Relaxed structures: ScInN2

In ScInN2, every Sc atom was replaced by Al, Ga or Y. Each began in the structure of ScInN2, and the atoms and the lattice relaxed within its symmetry.

GaInN2 (P4/mmm), held on the lattice of ScInN2, relaxed in PBEsol (VASP):
{"group": "P4/mmm", "cell": {"a": 3.22, "c": 4.607}, "sites": [["Ga", "1d", 0.5, 0.5, 0.5], ["In", "1a", 0, 0, 0], ["N", "1b", 0, 0, 0.5], ["N", "1c", 0.5, 0.5, 0]]}
